Relaxed structures: FeS2

In FeS2, one S atom in 16 was replaced by Cl, As or Se. All runs used one cell of 24 atoms, in which the atoms and the lattice relaxed.

Cl substituting for S in FeS2 (Pnnm), 1 in 16, spin-polarized, relaxed in LDA (VASP):
24
Lattice="4.3749 -5.3154 0 4.407 5.3416 0 -4.3909 -0.0131 6.6623" pbc="T T T"
S 5.288 -3.32 0.005
S 3.096 -4.646 1.666
Fe 2.17 -2.667 1.666
S 1.109 -0.785 1.666
S 5.693 -0.657 1.666
Cl 3.207 0.755 1.666
Fe 2.202 2.716 1.666
S 0.926 -3.339 3.349
S 3.474 -1.974 3.332
Fe -0.021 -0.011 3.345
S 0.913 1.995 3.326
S 3.472 3.354 3.346
Fe 4.446 0.01 3.359
Fe 2.187 -2.653 5.001
S 1.274 -0.671 4.988
S -1.277 0.675 5.007
S 3.114 0.688 4.987
Fe 2.203 2.675 4.992
S 1.291 4.658 5.005
Fe 0.055 -0.003 6.635
Fe 4.37 0.002 6.648
S 0.943 1.989 6.644
S -0.919 3.341 6.647
S -0.917 -1.988 6.661

Cl substituting for S in FeS2 (Pnnm), 1 in 16, spin-polarized, relaxed in r2SCAN (VASP):
24
Lattice="4.4512 -5.4049 0 4.5056 5.4495 0 -4.4784 -0.0223 6.7703" pbc="T T T"
S 5.349 -3.346 0.009
S 3.577 -2.028 0.003
S 3.107 -4.755 1.693
Fe 2.197 -2.716 1.693
S 1.126 -0.8 1.693
S 5.843 -0.626 1.693
Cl 3.268 0.779 1.693
Fe 2.261 2.786 1.693
S 0.905 -3.376 3.411
S 3.577 -2.028 3.383
Fe -0.027 -0.022 3.395
Fe 4.547 0.025 3.423
S 0.898 2.059 3.376
S 3.58 3.399 3.411
Fe 2.226 -2.698 5.081
S 1.335 -0.658 5.06
S -1.337 0.661 5.092
S 3.141 0.683 5.063
Fe 2.254 2.729 5.074
S 1.362 4.769 5.095
Fe 0.069 0.002 6.732
S 0.932 2.052 6.745
S -0.899 3.377 6.745
Fe 4.451 0 6.76

As substituting for S in FeS2 (Pnnm), 1 in 16, spin-polarized, relaxed in LDA (VASP):
24
Lattice="4.4155 -5.3549 0 4.3747 5.3217 0 -4.3951 0.0166 6.6327" pbc="T T T"
S 5.316 -3.36 0.005
S 3.457 3.337 0.001
S 3.128 -4.669 1.658
Fe 2.209 -2.699 1.658
S 1.265 -0.702 1.658
S 5.663 -0.669 1.658
As 3.098 0.672 1.658
Fe 2.146 2.73 1.658
S 0.921 -3.363 3.319
S 3.502 -2.001 3.322
Fe -0.016 -0.003 3.338
S 0.901 1.995 3.311
S 3.457 3.337 3.315
Fe 4.432 -0.029 3.384
S 1.324 -0.7 4.947
Fe 2.212 -2.683 4.968
S -1.295 0.685 4.978
S 3.1 0.669 4.971
Fe 2.192 2.655 4.981
S 1.304 4.638 5.002
S -0.893 -1.985 6.627
Fe 0.037 -0.012 6.565
Fe 4.38 -0.019 6.611
S 0.901 1.976 6.63

As substituting for S in FeS2 (Pnnm), 1 in 16, spin-polarized, relaxed in r2SCAN (VASP):
24
Lattice="4.4832 -5.4424 0 4.454 5.4188 0 -4.4686 0.0118 6.7447" pbc="T T T"
S 5.372 -3.386 0.008
S 3.138 -4.772 1.686
Fe 2.237 -2.746 1.686
S 1.311 -0.693 1.686
S 5.791 -0.651 1.686
As 3.143 0.666 1.686
Fe 2.195 2.774 1.686
S 0.903 -3.392 3.381
S 3.588 -2.06 3.381
Fe -0.017 -0.005 3.4
S 0.889 2.056 3.365
S 3.55 3.375 3.373
Fe 4.498 -0.018 3.452
S 1.378 -0.688 5.034
Fe 2.246 -2.726 5.055
S -1.349 0.674 5.065
S 3.12 0.662 5.052
Fe 2.232 2.705 5.062
S 1.363 4.743 5.083
S -0.881 -2.048 6.736
Fe 0.029 -0.006 6.665
Fe 4.451 -0.017 6.718
S 0.888 2.039 6.736
S -0.919 3.386 6.744

Se substituting for S in FeS2 (Pnnm), 1 in 16, relaxed in LDA (VASP):
24
Lattice="4.3861 -5.3435 0 4.3597 5.322 0 -4.3729 0.0108 6.678" pbc="T T T"
S 5.281 -3.344 0
Fe 8.737 -0.024 0.003
S 3.105 -4.663 1.67
Fe 2.191 -2.68 1.67
S 1.228 -0.717 1.67
S 5.652 -0.669 1.67
Se 3.086 0.67 1.67
Fe 2.154 2.714 1.67
S 0.926 -3.348 3.347
S 3.476 -2.005 3.347
Fe -0.009 -0.003 3.336
S 0.895 2 3.339
S 3.443 3.339 3.343
Fe 4.406 -0.021 3.379
Fe 2.196 -2.674 5.008
S 1.292 -0.681 4.989
S -1.27 0.675 5.005
S 3.103 0.664 5.012
Fe 2.183 2.658 5.009
S 1.279 4.652 5.028
Fe 0.033 -0.011 6.638
S -0.897 -1.994 6.67
S 0.913 1.985 6.67
S -0.93 3.349 6.674

Se substituting for S in FeS2 (Pnnm), 1 in 16, relaxed in r2SCAN (VASP):
24
Lattice="4.4626 -5.4332 0 4.4426 5.4169 0 -4.4526 0.0081 6.7861" pbc="T T T"
S 5.343 -3.375 0.002
Fe 8.895 -0.021 0.003
S 3.124 -4.768 1.697
Fe 2.225 -2.727 1.697
S 1.279 -0.706 1.697
S 5.791 -0.655 1.697
Se 3.121 0.665 1.697
Fe 2.2 2.76 1.697
S 0.907 -3.381 3.402
S 3.571 -2.061 3.402
Fe -0.011 -0.005 3.39
Fe 4.485 -0.017 3.433
S 0.88 2.058 3.391
S 3.543 3.374 3.399
Fe 2.234 -2.718 5.089
S 1.348 -0.667 5.071
S -1.327 0.661 5.087
S 3.126 0.653 5.092
Fe 2.224 2.708 5.09
S 1.338 4.758 5.108
Fe 0.032 -0.009 6.747
S -0.882 -2.053 6.778
S 0.897 2.044 6.777
S -0.91 3.383 6.78
